Relaxed structures: Ti5Te4

In Ti5Te4, one Ti atom in 15 (7-fold site) was replaced by Zr or Hf. All runs used one cell of 27 atoms, in which the atoms and the lattice relaxed.

Zr substituting for Ti (7-fold site) in Ti5Te4 (I4/m), 1 in 15, relaxed in r2SCAN:
27
Lattice="5.1065 5.1227 -5.6707 5.1065 5.1227 5.6707 5.1098 -5.126 -5.6707" pbc="T T T"
Ti 10.215 0.005 -11.271
Te 7.399 -0.657 -7.561
Te 9.62 2.852 -7.561
Ti 8.335 1.232 -5.71
Ti 11.471 1.914 -5.686
Te 5.77 2.286 -5.657
Te 12.438 4.559 -5.614
Ti 10.215 0.005 -3.851
Ti 6.365 -3.209 -3.765
Te 7.331 -0.563 -3.837
Te 9.594 2.823 -3.787
Ti 3.879 3.212 -3.822
Ti 7.009 3.875 -3.77
Ti 13.441 6.355 -3.742
Ti 1.924 -1.222 -1.89
Ti 8.302 1.24 -1.89
Ti 11.419 1.869 -1.89
Te 5.707 2.284 -1.89
Ti 5.107 5.122 -1.89
Te 7.924 5.677 -1.89
Zr 8.93 8.337 -1.89
Te 2.83 0.618 0.01
Te 9.594 2.823 0.007
Ti 3.879 3.212 0.041
Ti 7.009 3.875 -0.011
Te 5.77 2.286 1.876
Te 7.937 5.741 1.88

Zr substituting for Ti (7-fold site) in Ti5Te4 (I4/m), 1 in 15, relaxed in PBEsol:
27
Lattice="5.0552 5.0642 -5.5171 5.0552 5.0642 5.5171 5.0601 -5.0691 -5.5171" pbc="T T T"
Ti 10.116 0.005 -10.984
Te 7.293 -0.599 -7.356
Te 9.562 2.849 -7.356
Ti 8.236 1.267 -5.547
Ti 11.389 1.898 -5.523
Te 5.67 2.221 -5.5
Te 12.281 4.538 -5.459
Ti 6.334 -3.166 -3.672
Te 7.226 -0.526 -3.736
Ti 10.116 0.005 -3.728
Te 9.538 2.824 -3.678
Ti 3.796 3.163 -3.705
Ti 6.956 3.785 -3.674
Ti 13.291 6.331 -3.648
Ti 1.92 -1.262 -1.839
Ti 8.203 1.263 -1.839
Ti 11.366 1.876 -1.839
Te 5.617 2.225 -1.839
Ti 5.054 5.061 -1.839
Te 7.871 5.577 -1.839
Zr 8.806 8.233 -1.839
Te 2.837 0.571 0.006
Te 9.538 2.824 0
Ti 3.796 3.163 0.027
Ti 6.956 3.785 -0.004
Te 5.67 2.221 1.822
Te 7.892 5.635 1.833

Hf substituting for Ti (7-fold site) in Ti5Te4 (I4/m), 1 in 15, relaxed in r2SCAN:
27
Lattice="5.0979 5.1258 -5.6637 5.0979 5.1258 5.6637 5.0938 -5.1217 -5.6637" pbc="T T T"
Ti 10.191 0.01 -11.269
Te 7.371 -0.638 -7.552
Te 9.589 2.854 -7.552
Ti 8.315 1.233 -5.693
Ti 11.446 1.922 -5.677
Te 5.743 2.284 -5.646
Te 12.414 4.555 -5.617
Ti 6.348 -3.203 -3.762
Te 7.316 -0.571 -3.823
Ti 10.191 0.01 -3.835
Te 9.575 2.831 -3.781
Ti 3.864 3.212 -3.8
Ti 6.993 3.891 -3.771
Ti 13.413 6.359 -3.747
Ti 1.897 -1.22 -1.888
Ti 8.297 1.23 -1.888
Ti 11.41 1.894 -1.888
Te 5.706 2.29 -1.888
Ti 5.102 5.126 -1.888
Te 7.925 5.697 -1.888
Hf 8.923 8.348 -1.888
Te 2.828 0.619 0.006
Te 9.575 2.831 0.005
Ti 3.864 3.212 0.024
Ti 6.993 3.891 -0.005
Te 5.743 2.284 1.87
Te 7.925 5.745 1.882

Hf substituting for Ti (7-fold site) in Ti5Te4 (I4/m), 1 in 15, relaxed in PBEsol:
27
Lattice="5.0505 5.0572 -5.511 5.0505 5.0572 5.511 5.0544 -5.061 -5.511" pbc="T T T"
Ti 10.106 0.004 -10.976
Te 7.281 -0.591 -7.348
Te 9.547 2.848 -7.348
Ti 8.226 1.267 -5.536
Ti 11.378 1.897 -5.517
Te 5.653 2.209 -5.49
Te 12.273 4.524 -5.46
Ti 6.327 -3.16 -3.668
Te 7.222 -0.533 -3.725
Ti 10.106 0.004 -3.72
Te 9.531 2.826 -3.674
Ti 3.79 3.157 -3.692
Ti 6.95 3.783 -3.672
Ti 13.276 6.324 -3.649
Ti 1.903 -1.266 -1.837
Ti 8.202 1.256 -1.837
Ti 11.359 1.881 -1.837
Te 5.617 2.22 -1.837
Ti 5.053 5.056 -1.837
Te 7.875 5.582 -1.837
Hf 8.809 8.233 -1.837
Te 2.833 0.569 0.004
Te 9.531 2.826 0
Ti 3.79 3.157 0.018
Ti 6.95 3.783 -0.002
Te 5.653 2.209 1.816
Te 7.884 5.626 1.833
